Cubic Fe13Sn3 from first principles

Fe13Sn3 was modelled from Fe13Ge3 (Pm-3m) by replacing Ge by Sn.

How was it computed?
VASP relaxed the cell in PBEsol, with PBE PAW potentials (Fe, Sn_d), a 500 eV cutoff, Gaussian smearing of 0.1 eV. A copy was also relaxed with the machine-learned potential SevenNet-0.

Computing times, on virtual CPUs of a shared server
Method | k-points | One run
PBEsol (VASP) | 6×6×6 | 3 min on 16 CPUs
TPSS (VASP) | 6×6×6 | 22 min on 16 CPUs
SevenNet-0 | n/a | under 1 s on 1 CPU
One run is the wall time to compute the 16-atom cell from scratch, at fixed geometry with those k-points, plus any analysis of its bands, orbitals and charges, which differs between methods.

The density of states is a broadened average over interpolated bands, and can be 20% or more from the value at the Fermi level itself. The spins were started parallel, and another order may lie lower.

Where are the atoms?
The crystal is cubic (Pm-3m). Its primitive cell in extended XYZ format, in Å:
16
Lattice="5.855 0 0 0 5.855 0 0 0 5.855" pbc="T T T"
Fe 1.545 1.545 4.31
Fe 1.545 1.545 1.545
Fe 1.545 4.31 4.31
Fe 4.31 4.31 1.545
Fe 4.31 1.545 1.545
Fe 2.928 0 2.928
Fe 2.928 2.928 2.928
Fe 4.31 1.545 4.31
Fe 1.545 4.31 1.545
Fe 0 2.928 2.928
Fe 4.31 4.31 4.31
Fe 2.928 2.928 0
Fe 0 0 0
Sn 2.928 0 0
Sn 0 0 2.928
Sn 0 2.928 0

What does the calculation predict?
Property | PBEsol | SevenNet-0
Formation energy (eV/atom) | 0.033 | 0.045
Spin moment per atom (μB) | 1.78 | n/a
Volume per atom (Å³) | 12.54 | 13.27
Bulk modulus (GPa) | n/a | 114
Density of states within 0.4 eV of E_F (states/eV per atom) | 0.89 | n/a

It has no band gap in PBEsol, and the states at the Fermi level are mainly Fe d.

What is known of its stability?
At 0 K, SevenNet-0 finds it unstable, with imaginary vibration at the zone centre (down to 46i cm⁻¹). In PBEsol it is unstable against its elements.